Relaxed structures: GeSi11

In GeSi11, one Si atom in 66 (site 5 of 5) was replaced by Al or Sb. All runs used one cell of 72 atoms, in which the atoms and the lattice relaxed.

GeSi11 (P31m), relaxed in r2SCAN+SOC (our DFT code):
{"group": "P31m", "cell": {"a": 6.661, "c": 6.357}, "sites": [["Ge", "1a", 0, 0, 0.5638], ["Si", "1a", 0, 0, 0.943], ["Si", "2b", "1/3", "2/3", 0.5627], ["Si", "2b", "1/3", "2/3", 0.936], ["Si", "3c", 0, 0.6619, 0.4357], ["Si", "3c", 0, 0.6654, 0.0629]]}

GeSi11 (P31m), relaxed in HSE06 (VASP):
{"group": "P31m", "cell": {"a": 6.649, "c": 6.344}, "sites": [["Ge", "1a", 0, 0, 0.4366], ["Si", "1a", 0, 0, 0.0566], ["Si", "2b", "1/3", "2/3", 0.0639], ["Si", "2b", "1/3", "2/3", 0.4373], ["Si", "3c", 0, 0.3347, 0.9372], ["Si", "3c", 0, 0.3385, 0.5643]]}

Al substituting for Si (site 5 of 5) in GeSi11 (P31m), 1 in 66, relaxed in r2SCAN (our DFT code):
{"group": "R3m", "cell": {"a": 11.54, "c": 38.237}, "sites": [["Al", "3a", 0, 0, 0.9903], ["Ge", "3a", 0, 0, 0.0937], ["Ge", "3a", 0, 0, 0.2605], ["Ge", "3a", 0, 0, 0.4274], ["Ge", "3a", 0, 0, 0.5942], ["Ge", "3a", 0, 0, 0.7606], ["Ge", "3a", 0, 0, 0.9265], ["Si", "3a", 0, 0, 0.1569], ["Si", "3a", 0, 0, 0.3236], ["Si", "3a", 0, 0, 0.4905], ["Si", "3a", 0, 0, 0.6573], ["Si", "3a", 0, 0, 0.8237], ["Si", "9b", 0.1045, 0.5523, 0.678], ["Si", "9b", 0.1061, 0.553, 0.7394], ["Si", "9b", 0.1076, 0.5538, 0.9059], ["Si", "9b", 0.1076, 0.5538, 0.4059], ["Si", "9b", 0.1078, 0.5539, 0.2395], ["Si", "9b", 0.108, 0.554, 0.0723], ["Si", "9b", 0.109, 0.5545, 0.572], ["Si", "9b", 0.1095, 0.5548, 0.3438], ["Si", "9b", 0.1096, 0.5548, 0.5102], ["Si", "9b", 0.1098, 0.5549, 0.0104], ["Si", "9b", 0.1103, 0.5551, 0.1774], ["Si", "9b", 0.1103, 0.5552, 0.8438], ["Si", "18c", 0.0001, 0.3332, 0.4893], ["Si", "18c", 0.0001, 0.3338, 0.094], ["Si", "18c", 0.0004, 0.3343, 0.5939], ["Si", "18c", 0.001, 0.3341, 0.9893]]}

Al substituting for Si (site 5 of 5) in GeSi11 (P31m), 1 in 66, relaxed in PBEsol (our DFT code):
{"group": "R3m", "cell": {"a": 11.52, "c": 38.139}, "sites": [["Al", "3a", 0, 0, 0.9905], ["Ge", "3a", 0, 0, 0.0937], ["Ge", "3a", 0, 0, 0.2605], ["Ge", "3a", 0, 0, 0.4274], ["Ge", "3a", 0, 0, 0.5943], ["Ge", "3a", 0, 0, 0.7606], ["Ge", "3a", 0, 0, 0.9266], ["Si", "3a", 0, 0, 0.1569], ["Si", "3a", 0, 0, 0.3236], ["Si", "3a", 0, 0, 0.4906], ["Si", "3a", 0, 0, 0.6574], ["Si", "3a", 0, 0, 0.8238], ["Si", "9b", 0.1044, 0.5522, 0.678], ["Si", "9b", 0.1059, 0.553, 0.7394], ["Si", "9b", 0.1074, 0.5537, 0.9059], ["Si", "9b", 0.1075, 0.5537, 0.4059], ["Si", "9b", 0.1077, 0.5538, 0.2395], ["Si", "9b", 0.1079, 0.554, 0.0723], ["Si", "9b", 0.1089, 0.5545, 0.5719], ["Si", "9b", 0.1094, 0.5547, 0.3438], ["Si", "9b", 0.1095, 0.5548, 0.5102], ["Si", "9b", 0.1098, 0.5549, 0.0103], ["Si", "9b", 0.1103, 0.5551, 0.1774], ["Si", "9b", 0.1103, 0.5552, 0.8438], ["Si", "18c", 0.0001, 0.3331, 0.4893], ["Si", "18c", 0.0001, 0.3339, 0.094], ["Si", "18c", 0.0005, 0.3344, 0.5939], ["Si", "18c", 0.0009, 0.3341, 0.9893]]}

Al substituting for Si (site 5 of 5) in GeSi11 (P31m), 1 in 66, relaxed in r2SCAN+SOC (our DFT code):
{"group": "R3m", "cell": {"a": 11.54, "c": 38.237}, "sites": [["Al", "3a", 0, 0, 0.0097], ["Ge", "3a", 0, 0, 0.0735], ["Ge", "3a", 0, 0, 0.2394], ["Ge", "3a", 0, 0, 0.4058], ["Ge", "3a", 0, 0, 0.5726], ["Ge", "3a", 0, 0, 0.7395], ["Ge", "3a", 0, 0, 0.9063], ["Si", "3a", 0, 0, 0.1763], ["Si", "3a", 0, 0, 0.3427], ["Si", "3a", 0, 0, 0.5095], ["Si", "3a", 0, 0, 0.6764], ["Si", "3a", 0, 0, 0.8431], ["Si", "9b", 0.2189, 0.4379, 0.6553], ["Si", "9b", 0.2197, 0.4394, 0.594], ["Si", "9b", 0.2205, 0.4409, 0.4275], ["Si", "9b", 0.2205, 0.441, 0.9275], ["Si", "9b", 0.2206, 0.4411, 0.0939], ["Si", "9b", 0.2207, 0.4413, 0.261], ["Si", "9b", 0.2212, 0.4424, 0.7614], ["Si", "9b", 0.2214, 0.4428, 0.9895], ["Si", "9b", 0.2215, 0.4429, 0.8231], ["Si", "9b", 0.2216, 0.4432, 0.323], ["Si", "9b", 0.2218, 0.4436, 0.1559], ["Si", "9b", 0.2218, 0.4437, 0.4895], ["Si", "18c", 0.0002, 0.3326, 0.6774], ["Si", "18c", 0.0003, 0.3335, 0.1774], ["Si", "18c", 0.0005, 0.3335, 0.2393], ["Si", "18c", 0.001, 0.3337, 0.7395]]}

Sb substituting for Si (site 5 of 5) in GeSi11 (P31m), 1 in 66, relaxed in r2SCAN (our DFT code):
{"group": "R3m", "cell": {"a": 11.582, "c": 38.122}, "sites": [["Ge", "3a", 0, 0, 0.0932], ["Ge", "3a", 0, 0, 0.2605], ["Ge", "3a", 0, 0, 0.4274], ["Ge", "3a", 0, 0, 0.5942], ["Ge", "3a", 0, 0, 0.7606], ["Ge", "3a", 0, 0, 0.9216], ["Sb", "3a", 0, 0, 0.9904], ["Si", "3a", 0, 0, 0.1568], ["Si", "3a", 0, 0, 0.3238], ["Si", "3a", 0, 0, 0.4907], ["Si", "3a", 0, 0, 0.6575], ["Si", "3a", 0, 0, 0.824], ["Si", "9b", 0.0915, 0.5457, 0.6786], ["Si", "9b", 0.1037, 0.5519, 0.572], ["Si", "9b", 0.1054, 0.5527, 0.7403], ["Si", "9b", 0.1077, 0.5538, 0.4063], ["Si", "9b", 0.1082, 0.5541, 0.0727], ["Si", "9b", 0.1082, 0.5541, 0.2395], ["Si", "9b", 0.1083, 0.5542, 0.9058], ["Si", "9b", 0.1094, 0.5547, 0.5099], ["Si", "9b", 0.1105, 0.5552, 0.3441], ["Si", "9b", 0.1105, 0.5552, 0.1773], ["Si", "9b", 0.1106, 0.5553, 0.8435], ["Si", "9b", 0.1108, 0.5554, 0.0106], ["Si", "18c", 0.0005, 0.3338, 0.1561], ["Si", "18c", 0.0007, 0.3335, 0.2603], ["Si", "18c", 0.0011, 0.3335, 0.4273], ["Si", "18c", 0.0035, 0.3344, 0.3225]]}

Sb substituting for Si (site 5 of 5) in GeSi11 (P31m), 1 in 66, relaxed in PBEsol (our DFT code):
{"group": "R3m", "cell": {"a": 11.564, "c": 38.008}, "sites": [["Ge", "3a", 0, 0, 0.0931], ["Ge", "3a", 0, 0, 0.2604], ["Ge", "3a", 0, 0, 0.4273], ["Ge", "3a", 0, 0, 0.5942], ["Ge", "3a", 0, 0, 0.7607], ["Ge", "3a", 0, 0, 0.9214], ["Sb", "3a", 0, 0, 0.9904], ["Si", "3a", 0, 0, 0.1569], ["Si", "3a", 0, 0, 0.3238], ["Si", "3a", 0, 0, 0.4908], ["Si", "3a", 0, 0, 0.6576], ["Si", "3a", 0, 0, 0.8242], ["Si", "9b", 0.0911, 0.5456, 0.6786], ["Si", "9b", 0.1033, 0.5517, 0.572], ["Si", "9b", 0.1053, 0.5526, 0.7404], ["Si", "9b", 0.1076, 0.5538, 0.4063], ["Si", "9b", 0.1081, 0.5541, 0.0727], ["Si", "9b", 0.1082, 0.5541, 0.2395], ["Si", "9b", 0.1082, 0.5541, 0.9058], ["Si", "9b", 0.1093, 0.5546, 0.5099], ["Si", "9b", 0.1105, 0.5552, 0.3441], ["Si", "9b", 0.1105, 0.5552, 0.1772], ["Si", "9b", 0.1105, 0.5553, 0.8435], ["Si", "9b", 0.1108, 0.5554, 0.0105], ["Si", "18c", 0, 0.3328, 0.4895], ["Si", "18c", 0.0008, 0.3336, 0.2603], ["Si", "18c", 0.0012, 0.3335, 0.4273], ["Si", "18c", 0.0037, 0.3346, 0.3225]]}

Sb substituting for Si (site 5 of 5) in GeSi11 (P31m), 1 in 66, relaxed in r2SCAN+SOC (our DFT code):
{"group": "R3m", "cell": {"a": 11.582, "c": 38.122}, "sites": [["Ge", "3a", 0, 0, 0.0932], ["Ge", "3a", 0, 0, 0.2605], ["Ge", "3a", 0, 0, 0.4274], ["Ge", "3a", 0, 0, 0.5942], ["Ge", "3a", 0, 0, 0.7606], ["Ge", "3a", 0, 0, 0.9217], ["Sb", "3a", 0, 0, 0.9904], ["Si", "3a", 0, 0, 0.1568], ["Si", "3a", 0, 0, 0.3237], ["Si", "3a", 0, 0, 0.4907], ["Si", "3a", 0, 0, 0.6575], ["Si", "3a", 0, 0, 0.824], ["Si", "9b", 0.0915, 0.5457, 0.6786], ["Si", "9b", 0.1037, 0.5519, 0.572], ["Si", "9b", 0.1054, 0.5527, 0.7403], ["Si", "9b", 0.1077, 0.5538, 0.4063], ["Si", "9b", 0.1082, 0.5541, 0.0727], ["Si", "9b", 0.1082, 0.5541, 0.2395], ["Si", "9b", 0.1083, 0.5542, 0.9058], ["Si", "9b", 0.1094, 0.5547, 0.5099], ["Si", "9b", 0.1105, 0.5552, 0.3441], ["Si", "9b", 0.1105, 0.5552, 0.1773], ["Si", "9b", 0.1106, 0.5553, 0.8435], ["Si", "9b", 0.1108, 0.5554, 0.0106], ["Si", "18c", 0.0005, 0.3338, 0.1561], ["Si", "18c", 0.0007, 0.3335, 0.2603], ["Si", "18c", 0.0011, 0.3335, 0.4273], ["Si", "18c", 0.0035, 0.3344, 0.3225]]}

Sb substituting for Si (site 5 of 5) in GeSi11 (P31m), 1 in 66, relaxed in HSE06 (VASP):
{"group": "R3m", "cell": {"a": 11.56, "c": 38.044}, "sites": [["Ge", "3a", 0, 0, 0.0931], ["Ge", "3a", 0, 0, 0.2604], ["Ge", "3a", 0, 0, 0.4273], ["Ge", "3a", 0, 0, 0.5941], ["Ge", "3a", 0, 0, 0.7606], ["Ge", "3a", 0, 0, 0.9217], ["Sb", "3a", 0, 0, 0.9905], ["Si", "3a", 0, 0, 0.1569], ["Si", "3a", 0, 0, 0.3238], ["Si", "3a", 0, 0, 0.4908], ["Si", "3a", 0, 0, 0.6576], ["Si", "3a", 0, 0, 0.8241], ["Si", "9b", 0.0914, 0.5457, 0.6786], ["Si", "9b", 0.1035, 0.5518, 0.572], ["Si", "9b", 0.1051, 0.5525, 0.7403], ["Si", "9b", 0.1074, 0.5537, 0.4063], ["Si", "9b", 0.108, 0.554, 0.2394], ["Si", "9b", 0.108, 0.554, 0.0727], ["Si", "9b", 0.108, 0.554, 0.9058], ["Si", "9b", 0.1093, 0.5546, 0.5099], ["Si", "9b", 0.1103, 0.5552, 0.3441], ["Si", "9b", 0.1104, 0.5552, 0.1772], ["Si", "9b", 0.1105, 0.5552, 0.8435], ["Si", "9b", 0.1107, 0.5554, 0.0105], ["Si", "18c", 0.0005, 0.3338, 0.1562], ["Si", "18c", 0.0007, 0.3335, 0.2603], ["Si", "18c", 0.0011, 0.3335, 0.4273], ["Si", "18c", 0.0035, 0.3344, 0.3225]]}
